Relaxed structures: MgZnO2

In MgZnO2, one Zn atom in 12 (site 3 of 4) was replaced by Al, Cu or Sn. All runs used one cell of 48 atoms, in which the atoms and the lattice relaxed.

MgZnO2 (P3m1), relaxed in r2SCAN:
{"group": "P3m1", "cell": {"a": 3.26, "c": 20.532}, "sites": [["Mg", "1a", 0, 0, 0.3763], ["Mg", "1c", "2/3", "1/3", 0.0016], ["Mg", "1c", "2/3", "1/3", 0.2513], ["Mg", "1c", "2/3", "1/3", 0.7517], ["O", "1a", 0, 0, 0.0285], ["O", "1a", 0, 0, 0.2799], ["O", "1a", 0, 0, 0.5285], ["O", "1a", 0, 0, 0.7787], ["O", "1c", "2/3", "1/3", 0.1548], ["O", "1c", "2/3", "1/3", 0.403], ["O", "1c", "2/3", "1/3", 0.655], ["O", "1c", "2/3", "1/3", 0.905], ["Zn", "1a", 0, 0, 0.125], ["Zn", "1a", 0, 0, 0.6253], ["Zn", "1a", 0, 0, 0.8751], ["Zn", "1c", "2/3", "1/3", 0.4996]]}

Al substituting for Zn (site 3 of 4) in MgZnO2 (P3m1), 1 in 12, relaxed in r2SCAN:
{"group": "P31m", "cell": {"a": 5.645, "c": 20.553}, "sites": [["Al", "1a", 0, 0, 0.499], ["Mg", "1a", 0, 0, 0.001], ["Mg", "1a", 0, 0, 0.2498], ["Mg", "1a", 0, 0, 0.7524], ["Mg", "2b", "1/3", "2/3", 0.0008], ["Mg", "2b", "1/3", "2/3", 0.252], ["Mg", "2b", "1/3", "2/3", 0.7511], ["Mg", "3c", 0, 0.6657, 0.3772], ["O", "1a", 0, 0, 0.1544], ["O", "1a", 0, 0, 0.4116], ["O", "1a", 0, 0, 0.6554], ["O", "1a", 0, 0, 0.9043], ["O", "2b", "1/3", "2/3", 0.156], ["O", "2b", "1/3", "2/3", 0.4041], ["O", "2b", "1/3", "2/3", 0.6531], ["O", "2b", "1/3", "2/3", 0.9044], ["O", "3c", 0, 0.6658, 0.7779], ["O", "3c", 0, 0.6663, 0.0284], ["O", "3c", 0, 0.6698, 0.2818], ["O", "3c", 0, 0.6969, 0.5248], ["Zn", "2b", "1/3", "2/3", 0.5009], ["Zn", "3c", 0, 0.6655, 0.1244], ["Zn", "3c", 0, 0.6663, 0.8746], ["Zn", "3c", 0, 0.6688, 0.626]]}

Al substituting for Zn (site 3 of 4) in MgZnO2 (P3m1), 1 in 12, relaxed in PBE:
{"group": "P31m", "cell": {"a": 5.708, "c": 20.852}, "sites": [["Al", "1a", 0, 0, 0.4987], ["Mg", "1a", 0, 0, 0.0011], ["Mg", "1a", 0, 0, 0.2498], ["Mg", "1a", 0, 0, 0.7526], ["Mg", "2b", "1/3", "2/3", 0.0009], ["Mg", "2b", "1/3", "2/3", 0.252], ["Mg", "2b", "1/3", "2/3", 0.7513], ["Mg", "3c", 0, 0.6659, 0.3768], ["O", "1a", 0, 0, 0.1548], ["O", "1a", 0, 0, 0.4116], ["O", "1a", 0, 0, 0.6558], ["O", "1a", 0, 0, 0.9048], ["O", "2b", "1/3", "2/3", 0.1564], ["O", "2b", "1/3", "2/3", 0.4034], ["O", "2b", "1/3", "2/3", 0.6535], ["O", "2b", "1/3", "2/3", 0.9049], ["O", "3c", 0, 0.6658, 0.7779], ["O", "3c", 0, 0.6663, 0.0285], ["O", "3c", 0, 0.6699, 0.2819], ["O", "3c", 0, 0.6972, 0.5248], ["Zn", "2b", "1/3", "2/3", 0.4998], ["Zn", "3c", 0, 0.6655, 0.1243], ["Zn", "3c", 0, 0.6663, 0.8746], ["Zn", "3c", 0, 0.669, 0.626]]}

Cu substituting for Zn (site 3 of 4) in MgZnO2 (P3m1), 1 in 12, spin-polarized, relaxed in r2SCAN:
{"group": "P31m", "cell": {"a": 5.638, "c": 20.586}, "sites": [["Cu", "1a", 0, 0, 0.4979], ["Mg", "1a", 0, 0, 0.0012], ["Mg", "1a", 0, 0, 0.2521], ["Mg", "1a", 0, 0, 0.7525], ["Mg", "2b", "1/3", "2/3", 0.0017], ["Mg", "2b", "1/3", "2/3", 0.2505], ["Mg", "2b", "1/3", "2/3", 0.7517], ["Mg", "3c", 0, 0.6658, 0.3757], ["O", "1a", 0, 0, 0.1554], ["O", "1a", 0, 0, 0.4001], ["O", "1a", 0, 0, 0.6562], ["O", "1a", 0, 0, 0.9048], ["O", "2b", "1/3", "2/3", 0.1543], ["O", "2b", "1/3", "2/3", 0.4038], ["O", "2b", "1/3", "2/3", 0.6552], ["O", "2b", "1/3", "2/3", 0.9053], ["O", "3c", 0, 0.6648, 0.2796], ["O", "3c", 0, 0.6661, 0.779], ["O", "3c", 0, 0.6672, 0.0286], ["O", "3c", 0, 0.6686, 0.5291], ["Zn", "2b", "1/3", "2/3", 0.4998], ["Zn", "3c", 0, 0.6661, 0.8752], ["Zn", "3c", 0, 0.6676, 0.1248], ["Zn", "3c", 0, 0.6683, 0.6256]]}

Cu substituting for Zn (site 3 of 4) in MgZnO2 (P3m1), 1 in 12, spin-polarized, relaxed in PBE:
{"group": "P31m", "cell": {"a": 5.714, "c": 20.793}, "sites": [["Cu", "1a", 0, 0, 0.4989], ["Mg", "1a", 0, 0, 0.0018], ["Mg", "1a", 0, 0, 0.2517], ["Mg", "1a", 0, 0, 0.7518], ["Mg", "2b", "1/3", "2/3", 0.0018], ["Mg", "2b", "1/3", "2/3", 0.2519], ["Mg", "2b", "1/3", "2/3", 0.7516], ["Mg", "3c", 0, 0.6665, 0.3766], ["O", "1a", 0, 0, 0.1553], ["O", "1a", 0, 0, 0.4026], ["O", "1a", 0, 0, 0.6553], ["O", "1a", 0, 0, 0.9052], ["O", "2b", "1/3", "2/3", 0.1554], ["O", "2b", "1/3", "2/3", 0.4026], ["O", "2b", "1/3", "2/3", 0.655], ["O", "2b", "1/3", "2/3", 0.9053], ["O", "3c", 0, 0.6643, 0.5279], ["O", "3c", 0, 0.6665, 0.7785], ["O", "3c", 0, 0.6667, 0.0286], ["O", "3c", 0, 0.6668, 0.2803], ["Zn", "2b", "1/3", "2/3", 0.499], ["Zn", "3c", 0, 0.6666, 0.875], ["Zn", "3c", 0, 0.6666, 0.1251], ["Zn", "3c", 0, 0.6674, 0.6248]]}

Sn substituting for Zn (site 3 of 4) in MgZnO2 (P3m1), 1 in 12, relaxed in r2SCAN:
{"group": "P31m", "cell": {"a": 5.664, "c": 20.802}, "sites": [["Mg", "1a", 0, 0, 0.0001], ["Mg", "1a", 0, 0, 0.2583], ["Mg", "1a", 0, 0, 0.7565], ["Mg", "2b", "1/3", "2/3", 0.0033], ["Mg", "2b", "1/3", "2/3", 0.2415], ["Mg", "2b", "1/3", "2/3", 0.7581], ["Mg", "3c", 0, 0.6557, 0.3673], ["O", "1a", 0, 0, 0.1578], ["O", "1a", 0, 0, 0.3693], ["O", "1a", 0, 0, 0.6595], ["O", "1a", 0, 0, 0.9051], ["O", "2b", "1/3", "2/3", 0.1471], ["O", "2b", "1/3", "2/3", 0.4041], ["O", "2b", "1/3", "2/3", 0.6626], ["O", "2b", "1/3", "2/3", 0.9069], ["O", "3c", 0, 0.6477, 0.2729], ["O", "3c", 0, 0.6497, 0.5374], ["O", "3c", 0, 0.6674, 0.7827], ["O", "3c", 0, 0.6701, 0.0273], ["Sn", "1a", 0, 0, 0.4965], ["Zn", "2b", "1/3", "2/3", 0.4995], ["Zn", "3c", 0, 0.6618, 0.6339], ["Zn", "3c", 0, 0.6657, 0.8785], ["Zn", "3c", 0, 0.6757, 0.123]]}

Sn substituting for Zn (site 3 of 4) in MgZnO2 (P3m1), 1 in 12, relaxed in PBE:
{"group": "P31m", "cell": {"a": 5.733, "c": 21.107}, "sites": [["Mg", "1a", 0, 0, 0.0009], ["Mg", "1a", 0, 0, 0.2535], ["Mg", "1a", 0, 0, 0.7549], ["Mg", "2b", "1/3", "2/3", 0.0023], ["Mg", "2b", "1/3", "2/3", 0.2442], ["Mg", "2b", "1/3", "2/3", 0.7571], ["Mg", "3c", 0, 0.6582, 0.3688], ["O", "1a", 0, 0, 0.156], ["O", "1a", 0, 0, 0.3809], ["O", "1a", 0, 0, 0.6585], ["O", "1a", 0, 0, 0.9062], ["O", "2b", "1/3", "2/3", 0.1499], ["O", "2b", "1/3", "2/3", 0.4023], ["O", "2b", "1/3", "2/3", 0.6622], ["O", "2b", "1/3", "2/3", 0.9067], ["O", "3c", 0, 0.6414, 0.5359], ["O", "3c", 0, 0.6558, 0.2745], ["O", "3c", 0, 0.6679, 0.7822], ["O", "3c", 0, 0.6684, 0.0277], ["Sn", "1a", 0, 0, 0.4976], ["Zn", "2b", "1/3", "2/3", 0.4982], ["Zn", "3c", 0, 0.6608, 0.632], ["Zn", "3c", 0, 0.6669, 0.8774], ["Zn", "3c", 0, 0.6716, 0.1228]]}
